Relaxed structures: InAl4SbAs4

Biaxial strain was applied to InAl4SbAs4 in the (11-20) plane. Positive strain is tensile. Indices refer to the conventional cell of the ordered crystal (R3m). The atoms and the rest of the lattice relaxed, so that the only stress is the imposed one.

InAl4SbAs4 (R3m), relaxed in HSE06 (our DFT code):
{"group": "R3m", "cell": {"a": 4.145, "c": 50.878}, "sites": [["Al", "3a", 0, 0, 0.1958], ["Al", "3a", 0, 0, 0.4022], ["Al", "3a", 0, 0, 0.6012], ["Al", "3a", 0, 0, 0.799], ["As", "3a", 0, 0, 0.1474], ["As", "3a", 0, 0, 0.3541], ["As", "3a", 0, 0, 0.7505], ["As", "3a", 0, 0, 0.9494], ["In", "3a", 0, 0, 0.0014], ["Sb", "3a", 0, 0, 0.549]]}

InAl4SbAs4 (R3m), relaxed in HSEsol+SOC (our DFT code):
{"group": "R3m", "cell": {"a": 4.116, "c": 50.505}, "sites": [["Al", "3a", 0, 0, 0.1958], ["Al", "3a", 0, 0, 0.4021], ["Al", "3a", 0, 0, 0.6014], ["Al", "3a", 0, 0, 0.799], ["As", "3a", 0, 0, 0.1473], ["As", "3a", 0, 0, 0.3539], ["As", "3a", 0, 0, 0.7504], ["As", "3a", 0, 0, 0.9496], ["In", "3a", 0, 0, 0.0014], ["Sb", "3a", 0, 0, 0.5491]]}

InAl4SbAs4 (R3m), relaxed in LDA (CP2K):
{"group": "R3m", "cell": {"a": 4.108, "c": 50.324}, "sites": [["Al", "3a", 0, 0, 0.2009], ["Al", "3a", 0, 0, 0.3987], ["Al", "3a", 0, 0, 0.5978], ["Al", "3a", 0, 0, 0.8041], ["As", "3a", 0, 0, 0.0507], ["As", "3a", 0, 0, 0.2495], ["As", "3a", 0, 0, 0.6459], ["As", "3a", 0, 0, 0.8526], ["In", "3a", 0, 0, 0.9987], ["Sb", "3a", 0, 0, 0.451]]}

InAl4SbAs4 (R3m), -1% biaxial strain in the (11-20) plane, relaxed in HSE06 (our DFT code):
{"group": "Cm", "cell": {"a": 7.107, "b": 4.171, "c": 16.956, "beta": 98.03}, "sites": [["Al", "2a", 0.1009, 0.5, 0.8041], ["Al", "2a", 0.1949, 0, 0.5875], ["Al", "2a", 0.2989, 0.5, 0.3973], ["Al", "2a", 0.4015, 0, 0.2069], ["As", "2a", 0.1485, 0, 0.4418], ["As", "2a", 0.2511, 0.5, 0.2513], ["As", "2a", 0.3544, 0, 0.062], ["As", "2a", 0.4503, 0.5, 0.848], ["In", "2a", 0.4997, 0.5, 0.0044], ["Sb", "2a", 0.05, 0.5, 0.6468]]}

InAl4SbAs4 (R3m), -1% biaxial strain in the (11-20) plane, relaxed in PBEsol (our DFT code):
{"group": "Cm", "cell": {"a": 7.097, "b": 4.167, "c": 16.904, "beta": 98.04}, "sites": [["Al", "2a", 0.101, 0.5, 0.8045], ["Al", "2a", 0.1949, 0, 0.5874], ["Al", "2a", 0.299, 0.5, 0.3973], ["Al", "2a", 0.4014, 0, 0.2071], ["As", "2a", 0.1485, 0, 0.4414], ["As", "2a", 0.251, 0.5, 0.251], ["As", "2a", 0.3543, 0, 0.062], ["As", "2a", 0.4503, 0.5, 0.848], ["In", "2a", 0.4995, 0.5, 0.0043], ["Sb", "2a", 0.0502, 0.5, 0.647]]}

InAl4SbAs4 (R3m), -1% biaxial strain in the (11-20) plane, relaxed in r2SCAN (our DFT code):
{"group": "Cm", "cell": {"a": 7.107, "b": 4.171, "c": 16.948, "beta": 98.04}, "sites": [["Al", "2a", 0.101, 0.5, 0.8042], ["Al", "2a", 0.1949, 0, 0.5873], ["Al", "2a", 0.2989, 0.5, 0.3972], ["Al", "2a", 0.4015, 0, 0.207], ["As", "2a", 0.1484, 0, 0.4416], ["As", "2a", 0.251, 0.5, 0.2513], ["As", "2a", 0.3544, 0, 0.0623], ["As", "2a", 0.4502, 0.5, 0.8479], ["In", "2a", 0.4996, 0.5, 0.0044], ["Sb", "2a", 0.05, 0.5, 0.6468]]}

InAl4SbAs4 (R3m), -1% biaxial strain in the (11-20) plane, relaxed in HSEsol+SOC (our DFT code):
{"group": "Cm", "cell": {"a": 7.058, "b": 4.143, "c": 16.832, "beta": 98.03}, "sites": [["Al", "2a", 0.101, 0.5, 0.8045], ["Al", "2a", 0.1949, 0, 0.5875], ["Al", "2a", 0.2989, 0.5, 0.3972], ["Al", "2a", 0.4014, 0, 0.2067], ["As", "2a", 0.1485, 0, 0.4416], ["As", "2a", 0.251, 0.5, 0.251], ["As", "2a", 0.3542, 0, 0.0616], ["As", "2a", 0.4504, 0.5, 0.8484], ["In", "2a", 0.4996, 0.5, 0.0044], ["Sb", "2a", 0.0502, 0.5, 0.6471]]}

InAl4SbAs4 (R3m), -0.5% biaxial strain in the (11-20) plane, relaxed in HSE06 (our DFT code):
{"group": "Cm", "cell": {"a": 7.143, "b": 4.158, "c": 17.042, "beta": 98.03}, "sites": [["Al", "2a", 0.1011, 0.5, 0.8039], ["Al", "2a", 0.1953, 0, 0.5874], ["Al", "2a", 0.299, 0.5, 0.3971], ["Al", "2a", 0.4019, 0, 0.2068], ["As", "2a", 0.1479, 0, 0.4419], ["As", "2a", 0.2508, 0.5, 0.2514], ["As", "2a", 0.3542, 0, 0.0621], ["As", "2a", 0.4498, 0.5, 0.8482], ["In", "2a", 0.0006, 0, 0.0043], ["Sb", "2a", 0.0495, 0.5, 0.6469]]}

InAl4SbAs4 (R3m), -0.5% biaxial strain in the (11-20) plane, relaxed in PBEsol (our DFT code):
{"group": "Cm", "cell": {"a": 7.133, "b": 4.153, "c": 16.99, "beta": 98.04}, "sites": [["Al", "2a", 0.1012, 0.5, 0.8043], ["Al", "2a", 0.1953, 0, 0.5873], ["Al", "2a", 0.299, 0.5, 0.3971], ["Al", "2a", 0.4019, 0, 0.2069], ["As", "2a", 0.1479, 0, 0.4416], ["As", "2a", 0.2507, 0.5, 0.2512], ["As", "2a", 0.3542, 0, 0.0621], ["As", "2a", 0.4498, 0.5, 0.8482], ["In", "2a", 0.0005, 0, 0.0042], ["Sb", "2a", 0.0496, 0.5, 0.6471]]}

InAl4SbAs4 (R3m), -0.5% biaxial strain in the (11-20) plane, relaxed in r2SCAN (our DFT code):
{"group": "Cm", "cell": {"a": 7.143, "b": 4.158, "c": 17.033, "beta": 98.04}, "sites": [["Al", "2a", 0.1011, 0.5, 0.8041], ["Al", "2a", 0.1953, 0, 0.5872], ["Al", "2a", 0.2989, 0.5, 0.3971], ["Al", "2a", 0.4019, 0, 0.2068], ["As", "2a", 0.1478, 0, 0.4418], ["As", "2a", 0.2508, 0.5, 0.2514], ["As", "2a", 0.3543, 0, 0.0624], ["As", "2a", 0.4498, 0.5, 0.8481], ["In", "2a", 0.0005, 0, 0.0043], ["Sb", "2a", 0.0495, 0.5, 0.6469]]}

InAl4SbAs4 (R3m), -0.5% biaxial strain in the (11-20) plane, relaxed in HSEsol+SOC (our DFT code):
{"group": "Cm", "cell": {"a": 7.094, "b": 4.129, "c": 16.917, "beta": 98.03}, "sites": [["Al", "2a", 0.1012, 0.5, 0.8044], ["Al", "2a", 0.1953, 0, 0.5874], ["Al", "2a", 0.2989, 0.5, 0.397], ["Al", "2a", 0.4018, 0, 0.2065], ["As", "2a", 0.1479, 0, 0.4418], ["As", "2a", 0.2507, 0.5, 0.2511], ["As", "2a", 0.3541, 0, 0.0617], ["As", "2a", 0.45, 0.5, 0.8486], ["In", "2a", 0.0005, 0, 0.0043], ["Sb", "2a", 0.0496, 0.5, 0.6472]]}

InAl4SbAs4 (R3m), +0.5% biaxial strain in the (11-20) plane, relaxed in HSE06 (our DFT code):
{"group": "Cm", "cell": {"a": 7.215, "b": 4.133, "c": 17.213, "beta": 98.03}, "sites": [["Al", "2a", 0.1014, 0.5, 0.8036], ["Al", "2a", 0.1962, 0, 0.5872], ["Al", "2a", 0.2991, 0.5, 0.3969], ["Al", "2a", 0.4025, 0, 0.2064], ["As", "2a", 0.1469, 0, 0.4423], ["As", "2a", 0.2503, 0.5, 0.2517], ["As", "2a", 0.3539, 0, 0.0623], ["As", "2a", 0.4491, 0.5, 0.8485], ["In", "2a", 0.0022, 0, 0.0041], ["Sb", "2a", 0.0485, 0.5, 0.6469]]}

InAl4SbAs4 (R3m), +0.5% biaxial strain in the (11-20) plane, relaxed in PBEsol (our DFT code):
{"group": "Cm", "cell": {"a": 7.204, "b": 4.125, "c": 17.16, "beta": 98.04}, "sites": [["Al", "2a", 0.0975, 0.5, 0.7935], ["Al", "2a", 0.201, 0, 0.6031], ["Al", "2a", 0.3038, 0.5, 0.4128], ["Al", "2a", 0.3984, 0, 0.196], ["As", "2a", 0.0509, 0, 0.1515], ["As", "2a", 0.1461, 0.5, 0.9378], ["As", "2a", 0.2498, 0, 0.7485], ["As", "2a", 0.3533, 0.5, 0.558], ["In", "2a", 0.4978, 0.5, 0.9959], ["Sb", "2a", 0.4515, 0, 0.3528]]}

InAl4SbAs4 (R3m), +0.5% biaxial strain in the (11-20) plane, relaxed in r2SCAN (our DFT code):
{"group": "Cm", "cell": {"a": 7.215, "b": 4.133, "c": 17.205, "beta": 98.04}, "sites": [["Al", "2a", 0.1014, 0.5, 0.8037], ["Al", "2a", 0.1961, 0, 0.5871], ["Al", "2a", 0.299, 0.5, 0.3968], ["Al", "2a", 0.4025, 0, 0.2065], ["As", "2a", 0.1469, 0, 0.4421], ["As", "2a", 0.2503, 0.5, 0.2517], ["As", "2a", 0.354, 0, 0.0626], ["As", "2a", 0.4491, 0.5, 0.8484], ["In", "2a", 0.0022, 0, 0.0042], ["Sb", "2a", 0.0485, 0.5, 0.6469]]}

InAl4SbAs4 (R3m), +0.5% biaxial strain in the (11-20) plane, relaxed in HSEsol+SOC (our DFT code):
{"group": "Cm", "cell": {"a": 7.165, "b": 4.103, "c": 17.087, "beta": 98.03}, "sites": [["Al", "2a", 0.0976, 0.5, 0.7938], ["Al", "2a", 0.201, 0, 0.6032], ["Al", "2a", 0.3038, 0.5, 0.4127], ["Al", "2a", 0.3984, 0, 0.196], ["As", "2a", 0.0508, 0, 0.1511], ["As", "2a", 0.1462, 0.5, 0.9381], ["As", "2a", 0.2499, 0, 0.7486], ["As", "2a", 0.3532, 0.5, 0.5579], ["In", "2a", 0.4978, 0.5, 0.9959], ["Sb", "2a", 0.4514, 0, 0.3527]]}

InAl4SbAs4 (R3m), +1% biaxial strain in the (11-20) plane, relaxed in HSE06 (our DFT code):
{"group": "Cm", "cell": {"a": 7.251, "b": 4.121, "c": 17.299, "beta": 98.03}, "sites": [["Al", "2a", 0.1016, 0.5, 0.8034], ["Al", "2a", 0.1966, 0, 0.5872], ["Al", "2a", 0.2991, 0.5, 0.3968], ["Al", "2a", 0.4027, 0, 0.2063], ["As", "2a", 0.1465, 0, 0.4425], ["As", "2a", 0.25, 0.5, 0.2518], ["As", "2a", 0.3537, 0, 0.0624], ["As", "2a", 0.4488, 0.5, 0.8486], ["In", "2a", 0.0029, 0, 0.0041], ["Sb", "2a", 0.0481, 0.5, 0.647]]}

InAl4SbAs4 (R3m), +1% biaxial strain in the (11-20) plane, relaxed in PBEsol (our DFT code):
{"group": "Cm", "cell": {"a": 7.24, "b": 4.113, "c": 17.246, "beta": 98.04}, "sites": [["Al", "2a", 0.1018, 0.5, 0.8038], ["Al", "2a", 0.1966, 0, 0.5871], ["Al", "2a", 0.2991, 0.5, 0.3968], ["Al", "2a", 0.4028, 0, 0.2063], ["As", "2a", 0.1463, 0, 0.4422], ["As", "2a", 0.2499, 0.5, 0.2516], ["As", "2a", 0.3537, 0, 0.0623], ["As", "2a", 0.4488, 0.5, 0.8487], ["In", "2a", 0.0029, 0, 0.004], ["Sb", "2a", 0.0481, 0.5, 0.6472]]}

InAl4SbAs4 (R3m), +1% biaxial strain in the (11-20) plane, relaxed in r2SCAN (our DFT code):
{"group": "Cm", "cell": {"a": 7.251, "b": 4.121, "c": 17.29, "beta": 98.04}, "sites": [["Al", "2a", 0.1016, 0.5, 0.8036], ["Al", "2a", 0.1965, 0, 0.587], ["Al", "2a", 0.2991, 0.5, 0.3967], ["Al", "2a", 0.4027, 0, 0.2064], ["As", "2a", 0.1465, 0, 0.4423], ["As", "2a", 0.2501, 0.5, 0.2518], ["As", "2a", 0.3539, 0, 0.0627], ["As", "2a", 0.4488, 0.5, 0.8485], ["In", "2a", 0.0029, 0, 0.0041], ["Sb", "2a", 0.048, 0.5, 0.6469]]}

InAl4SbAs4 (R3m), +1% biaxial strain in the (11-20) plane, relaxed in HSEsol+SOC (our DFT code):
{"group": "Cm", "cell": {"a": 7.201, "b": 4.091, "c": 17.172, "beta": 98.03}, "sites": [["Al", "2a", 0.1018, 0.5, 0.8039], ["Al", "2a", 0.1966, 0, 0.5872], ["Al", "2a", 0.2991, 0.5, 0.3967], ["Al", "2a", 0.4027, 0, 0.206], ["As", "2a", 0.1464, 0, 0.4423], ["As", "2a", 0.2499, 0.5, 0.2515], ["As", "2a", 0.3536, 0, 0.062], ["As", "2a", 0.449, 0.5, 0.8491], ["In", "2a", 0.0029, 0, 0.004], ["Sb", "2a", 0.0481, 0.5, 0.6473]]}

InAl4SbAs4 (R3m), +1% biaxial strain in the (11-20) plane, relaxed in LDA (CP2K):
{"group": "Cm", "cell": {"a": 7.187, "b": 4.084, "c": 17.111, "beta": 98.05}, "sites": [["Al", "2a", 0.0972, 0.5, 0.7936], ["Al", "2a", 0.2008, 0, 0.603], ["Al", "2a", 0.3033, 0.5, 0.4124], ["Al", "2a", 0.3984, 0, 0.1966], ["As", "2a", 0.0513, 0, 0.1518], ["As", "2a", 0.1463, 0.5, 0.9377], ["As", "2a", 0.2499, 0, 0.7482], ["As", "2a", 0.3535, 0.5, 0.5574], ["In", "2a", 0.4972, 0.5, 0.9963], ["Sb", "2a", 0.452, 0, 0.3531]]}

InAl4SbAs4 (R3m), +1% biaxial strain in the (11-20) plane, other dimensions held, relaxed in HSE06 (our DFT code):
{"group": "Cm", "cell": {"a": 7.251, "b": 4.145, "c": 17.299, "beta": 98.03}, "sites": [["Al", "2a", 0.0975, 0.5, 0.7937], ["Al", "2a", 0.2009, 0, 0.6031], ["Al", "2a", 0.3037, 0.5, 0.4127], ["Al", "2a", 0.3986, 0, 0.1965], ["As", "2a", 0.0509, 0, 0.1514], ["As", "2a", 0.1462, 0.5, 0.9377], ["As", "2a", 0.2498, 0, 0.7482], ["As", "2a", 0.3531, 0.5, 0.5576], ["In", "2a", 0.4976, 0.5, 0.9958], ["Sb", "2a", 0.4516, 0, 0.3532]]}

InAl4SbAs4 (R3m), +1% biaxial strain in the (11-20) plane, other dimensions held, relaxed in PBEsol (our DFT code):
{"group": "Cm", "cell": {"a": 7.24, "b": 4.139, "c": 17.246, "beta": 98.04}, "sites": [["Al", "2a", 0.1016, 0.5, 0.8039], ["Al", "2a", 0.1963, 0, 0.5872], ["Al", "2a", 0.2991, 0.5, 0.3968], ["Al", "2a", 0.4025, 0, 0.2064], ["As", "2a", 0.1467, 0, 0.4421], ["As", "2a", 0.2502, 0.5, 0.2515], ["As", "2a", 0.3538, 0, 0.0622], ["As", "2a", 0.4491, 0.5, 0.8486], ["In", "2a", 0.0024, 0, 0.0042], ["Sb", "2a", 0.0484, 0.5, 0.6471]]}

InAl4SbAs4 (R3m), +1% biaxial strain in the (11-20) plane, other dimensions held, relaxed in r2SCAN (our DFT code):
{"group": "Cm", "cell": {"a": 7.251, "b": 4.145, "c": 17.29, "beta": 98.04}, "sites": [["Al", "2a", 0.0975, 0.5, 0.7936], ["Al", "2a", 0.201, 0, 0.6032], ["Al", "2a", 0.3038, 0.5, 0.4129], ["Al", "2a", 0.3986, 0, 0.1964], ["As", "2a", 0.051, 0, 0.1515], ["As", "2a", 0.1461, 0.5, 0.9375], ["As", "2a", 0.2497, 0, 0.7482], ["As", "2a", 0.3532, 0.5, 0.5577], ["In", "2a", 0.4976, 0.5, 0.9957], ["Sb", "2a", 0.4517, 0, 0.3532]]}

InAl4SbAs4 (R3m), +1% biaxial strain in the (11-20) plane, other dimensions held, relaxed in HSEsol+SOC (our DFT code):
{"group": "Cm", "cell": {"a": 7.201, "b": 4.116, "c": 17.172, "beta": 98.03}, "sites": [["Al", "2a", 0.0976, 0.5, 0.7939], ["Al", "2a", 0.201, 0, 0.6033], ["Al", "2a", 0.3037, 0.5, 0.4127], ["Al", "2a", 0.3984, 0, 0.1961], ["As", "2a", 0.0508, 0, 0.151], ["As", "2a", 0.1463, 0.5, 0.9382], ["As", "2a", 0.2499, 0, 0.7485], ["As", "2a", 0.3532, 0.5, 0.5577], ["In", "2a", 0.4976, 0.5, 0.9958], ["Sb", "2a", 0.4515, 0, 0.3528]]}
